Relaxed structures: In2NP

One point defect at a time was put into In2NP: In vacancy (site 1 of 6); In vacancy (site 3 of 6); In vacancy (site 5 of 6). The perfect cell has 36 atoms. Its lattice was held, and the atoms relaxed.

In2NP (Cm), relaxed in r2SCAN:
{"group": "Cm", "cell": {"a": 14.264, "b": 3.854, "c": 9.166, "beta": 105.74}, "sites": [["In", "2a", 0.0562, 0.5, 0.074], ["In", "2a", 0.1208, 0.5, 0.7443], ["In", "2a", 0.2349, 0, 0.4251], ["In", "2a", 0.2784, 0, 0.0565], ["In", "2a", 0.3887, 0.5, 0.8216], ["In", "2a", 0.4267, 0.5, 0.3725], ["N", "2a", 0.1909, 0.5, 0.9898], ["N", "2a", 0.3455, 0, 0.3031], ["N", "2a", 0.3991, 0, 0.9445], ["P", "2a", 0.0086, 0, 0.6632], ["P", "2a", 0.0664, 0, 0.2477], ["P", "2a", 0.2437, 0.5, 0.5978]]}

In2NP (Cm), relaxed in PBEsol:
{"group": "Cm", "cell": {"a": 14.2, "b": 3.837, "c": 9.142, "beta": 105.79}, "sites": [["In", "2a", 0.0565, 0.5, 0.074], ["In", "2a", 0.1207, 0.5, 0.744], ["In", "2a", 0.235, 0, 0.425], ["In", "2a", 0.2783, 0, 0.0564], ["In", "2a", 0.3888, 0.5, 0.8221], ["In", "2a", 0.4267, 0.5, 0.3726], ["N", "2a", 0.1909, 0.5, 0.9896], ["N", "2a", 0.3457, 0, 0.3028], ["N", "2a", 0.3991, 0, 0.9449], ["P", "2a", 0.0081, 0, 0.6628], ["P", "2a", 0.0664, 0, 0.2481], ["P", "2a", 0.2438, 0.5, 0.5976]]}

A neutral In vacancy (site 1 of 6) in In2NP (Cm), 36-atom cell, relaxed in r2SCAN:
35
Lattice="-7.1315 -5.781 0.0545 7.1315 -5.781 -0.0545 -2.4195 0 8.8414" pbc="T T T"
N 2.908 -5.781 0.245
In 3.884 -7.692 0.505
In -3.327 -5.781 0.466
In 3.884 -3.87 0.505
In 0.616 -9.617 0.617
In 0.779 -5.781 0.607
In 0.616 -1.945 0.617
P 0.332 -7.697 2.176
P -6.827 -5.781 2.194
P 0.332 -3.865 2.176
N -3.032 -5.781 2.637
N -2.895 -9.579 2.774
N -2.895 -1.983 2.774
In -1.963 -7.621 3.313
In 5.169 -5.781 3.255
In -1.963 -3.941 3.313
In 2.319 -7.597 3.728
In 2.319 -3.965 3.728
In -4.886 -5.781 3.758
P -5.086 -7.754 5.296
P 1.624 -5.781 5.333
P -5.086 -3.808 5.296
P -1.357 -6.986 5.845
P -1.357 -4.576 5.845
P -8.63 -5.781 5.942
In -0.085 -9.419 6.56
In -0.085 -2.143 6.56
In 3.387 -5.781 7.141
In -3.514 -7.631 7.252
In -3.514 -3.931 7.252
N -3.684 -9.595 8.286
N -3.684 -1.967 8.286
N -3.72 -5.781 8.4
N -6.821 -7.756 8.752
N -6.821 -3.806 8.752

A neutral In vacancy (site 1 of 6) in In2NP (Cm), 36-atom cell, relaxed in PBEsol:
35
Lattice="-7.0998 -5.7554 0.0589 7.0998 -5.7554 -0.0589 -2.4143 0 8.8174" pbc="T T T"
N 2.896 -5.755 0.211
In 3.863 -7.667 0.503
In -3.293 -5.755 0.467
In 3.863 -3.844 0.503
In 0.62 -9.586 0.607
In 0.776 -5.755 0.599
In 0.62 -1.925 0.607
P 0.315 -7.667 2.161
P -6.8 -5.755 2.204
P 0.315 -3.844 2.161
N -3.007 -5.755 2.637
N -2.902 -9.547 2.776
N -2.902 -1.964 2.776
In 5.139 -5.755 3.243
In -1.961 -7.598 3.327
In -1.961 -3.913 3.327
In 2.281 -7.537 3.721
In -4.858 -5.755 3.749
In 2.281 -3.974 3.721
P -5.044 -7.728 5.284
P -5.044 -3.783 5.284
P 1.463 -5.755 5.358
P -1.278 -6.971 5.83
P -1.278 -4.54 5.83
P -8.627 -5.755 5.929
In -0.088 -9.398 6.533
In -0.088 -2.112 6.533
In 3.32 -5.755 7.106
In -3.463 -7.607 7.224
In -3.463 -3.904 7.224
N -3.678 -9.558 8.263
N -3.678 -1.952 8.263
N -3.688 -5.755 8.36
N -6.788 -7.71 8.73
N -6.788 -3.8 8.73

A neutral In vacancy (site 3 of 6) in In2NP (Cm), 36-atom cell, relaxed in r2SCAN (doubtful: the result may have an error that comes from the set-up or the analysis):
35
Lattice="-7.1315 -5.781 0.0545 7.1315 -5.781 -0.0545 -2.4195 0 8.8414" pbc="T T T"
In 3.864 -7.737 0.471
In -3.32 -5.781 0.516
In 3.864 -3.825 0.471
In 0.65 -9.724 0.748
In 0.677 -5.781 0.654
In 0.65 -1.838 0.748
P 0.382 -7.699 2.228
P 0.382 -3.863 2.228
P -7.076 -5.781 2.415
N -3.066 -9.262 2.588
N -3.066 -2.3 2.588
N -2.975 -5.781 2.682
In -1.942 -7.628 3.268
In -1.942 -3.934 3.268
In 2.42 -7.726 3.727
In -4.898 -5.781 3.673
In 2.42 -3.836 3.727
P -5.128 -7.676 5.346
P 2.137 -5.781 5.274
P -5.128 -3.886 5.346
P -1.544 0 5.636
P -1.458 -7.682 5.839
P -1.458 -3.88 5.839
In -0.15 -9.707 6.573
In 0.005 -5.781 6.591
In -0.15 -1.855 6.573
In -3.549 -7.695 7.299
In 3.711 -5.781 7.283
In -3.549 -3.867 7.299
N -3.683 -9.618 8.374
N -3.694 -5.781 8.396
N -3.683 -1.944 8.374
N 0.363 -5.781 8.735
N -6.841 -7.675 8.754
N -6.841 -3.887 8.754

A neutral In vacancy (site 3 of 6) in In2NP (Cm), 36-atom cell, relaxed in PBEsol (doubtful: the result may have an error that comes from the set-up or the analysis):
35
Lattice="-7.0998 -5.7554 0.0589 7.0998 -5.7554 -0.0589 -2.4143 0 8.8174" pbc="T T T"
In 3.842 -7.704 0.462
In -3.306 -5.755 0.513
In 3.842 -3.807 0.462
In 0.68 -5.755 0.648
In 0.642 -9.693 0.763
In 0.642 -1.817 0.763
P 0.383 -7.663 2.231
P 0.383 -3.848 2.231
P -7.089 -5.755 2.459
N -3.029 -9.249 2.585
N -3.029 -2.262 2.585
N -2.968 -5.755 2.674
In -1.936 -7.595 3.259
In -1.936 -3.916 3.259
In 2.417 -7.696 3.715
In -4.884 -5.755 3.665
In 2.417 -3.815 3.715
P -5.115 -7.64 5.339
P 2.144 -5.755 5.258
P -5.115 -3.871 5.339
P 5.54 -5.755 5.47
P -1.455 -7.649 5.814
P -1.455 -3.862 5.814
In -0.174 -9.688 6.557
In 0.011 -5.755 6.567
In -0.174 -1.823 6.557
In -3.532 -7.663 7.283
In 3.716 -5.755 7.256
In -3.532 -3.848 7.283
N -3.666 -9.579 8.355
N -3.681 -5.755 8.378
N -3.666 -1.931 8.355
N -6.826 -7.636 8.736
N 0.358 -5.755 8.706
N -6.826 -3.875 8.736

A neutral In vacancy (site 5 of 6) in In2NP (Cm), 36-atom cell, spin-polarized, relaxed in r2SCAN:
35
Lattice="-7.1315 -5.781 0.0545 7.1315 -5.781 -0.0545 -2.4195 0 8.8414" pbc="T T T"
In -3.299 -5.802 0.511
In 3.833 -3.833 0.456
In 0.625 -9.697 0.671
In 0.625 -5.719 0.671
In 0.83 -1.927 0.681
P 0.341 -7.708 2.154
P 0.318 -3.812 2.23
P -6.813 -5.823 2.285
N -2.955 -9.616 2.697
N -2.955 -5.8 2.697
N -2.916 -1.927 3.01
In 5.15 -5.761 3.209
In -1.947 -7.708 3.306
In -1.982 -3.874 3.264
In 2.309 -3.854 3.746
In 2.252 -7.708 3.755
In -4.822 -5.781 3.801
P -5.095 -7.708 5.347
P 1.996 -5.775 5.294
P -5.136 -3.86 5.349
P -8.637 -5.791 5.84
P -1.506 -3.844 5.785
P -1.481 -7.708 5.868
In -0.105 -9.659 6.591
In -0.105 -5.757 6.591
In -0.1 -1.927 6.561
In 3.58 -5.723 7.212
In -3.561 -7.708 7.31
In -3.551 -3.912 7.267
N -3.224 -1.927 8.117
N -3.714 -9.634 8.386
N -3.714 -5.782 8.386
N 0.103 -5.386 8.635
N -6.709 -7.708 8.748
N -7.028 -4.249 8.689

A neutral In vacancy (site 5 of 6) in In2NP (Cm), 36-atom cell, spin-polarized, relaxed in PBEsol (doubtful):
35
Lattice="-7.0998 -5.7554 0.0589 7.0998 -5.7554 -0.0589 -2.4143 0 8.8174" pbc="T T T"
In 3.806 -3.811 0.45
In -3.294 -5.781 0.509
In 0.622 -9.663 0.671
In 0.622 -5.685 0.671
In 0.809 -1.918 0.712
P 0.338 -7.674 2.152
P -6.756 -5.785 2.33
P 0.344 -3.808 2.271
N -2.933 -9.582 2.682
N -2.933 -5.765 2.682
N -2.922 -1.918 2.874
In 5.107 -5.791 3.141
In -1.993 -3.801 3.199
In -1.939 -7.674 3.278
In 2.292 -7.674 3.699
In -4.763 -5.751 3.82
In 2.336 -3.841 3.761
P 2.018 -5.774 5.293
P -5.096 -7.674 5.361
P -5.082 -3.819 5.352
P -1.536 -3.843 5.732
P -1.487 -7.674 5.833
P -8.636 -5.75 5.791
In -0.106 -9.624 6.555
In -0.106 -5.724 6.555
In -0.161 -1.918 6.553
In -3.549 -7.674 7.309
In 3.566 -5.761 7.256
In -3.533 -3.831 7.315
N -3.221 -1.918 8.175
N -3.704 -9.603 8.369
N -3.704 -5.745 8.369
N 0.08 -5.348 8.59
N -7.02 -4.245 8.649
N -6.7 -7.674 8.724
